Crystal record: MnMo2CoGe2 (P3m1)

MnMo2CoGe2 was built from MnFe2NiGe2 (P3m1; itself made from MnCoGe by substitution) by replacing Ni by Co, then replacing Fe by Mo.

The geometry is from PBEsol (GPAW, 650 eV cutoff) under symmetry constraints. Values from the machine-learned potential SevenNet-l3i5 follow a separate relaxation.

Computing times, on virtual CPUs of a shared server
Method | k-points | One run
PBEsol (GPAW) | 11×11×8 | 2.3 min on 8 CPUs
SevenNet-l3i5 | n/a | under 1 s on 1 CPU
One run is the wall time to compute the 6-atom cell from scratch, at fixed geometry with those k-points, plus any analysis of its bands, orbitals and charges, which differs between methods.

The density of states is a broadened average over interpolated bands, and can be 20% or more from the value at the Fermi level itself. The formation energy's elemental references include antiferromagnetic fcc Mn. Bulk MnMo2CoGe2 was computed with parallel spins. At its relaxed geometry under PBEsol, one antiparallel start ends within 15 meV per magnetic atom, so the true order is left open.

The crystal is trigonal (P3m1). Its primitive cell in extended XYZ format, in Å:
6
Lattice="4.2567 0 0 -2.1283 3.6864 0 0 0 5.1845" pbc="T T T"
Mn 0 0 0.169
Mo 0 0 2.718
Mo 0 2.458 4.083
Co 2.128 1.229 0.904
Ge 2.128 1.229 3.634
Ge 0 2.458 1.452

Formation energy (eV/atom): PBEsol gives −0.055, SevenNet-l3i5 gives −0.103
Spin moment per atom (μB): PBEsol gives 0.50
Volume per atom (Å³): PBEsol gives 13.56, SevenNet-l3i5 gives 13.77
Bulk modulus (GPa): SevenNet-l3i5 gives 176
Density of states at E_F (states/eV per atom): PBEsol gives 0.65

It has no band gap in PBEsol, and the states at the Fermi level are mainly Mo d and Co d.

At 0 K, SevenNet-l3i5 finds no imaginary vibration in a supercell of 48 atoms.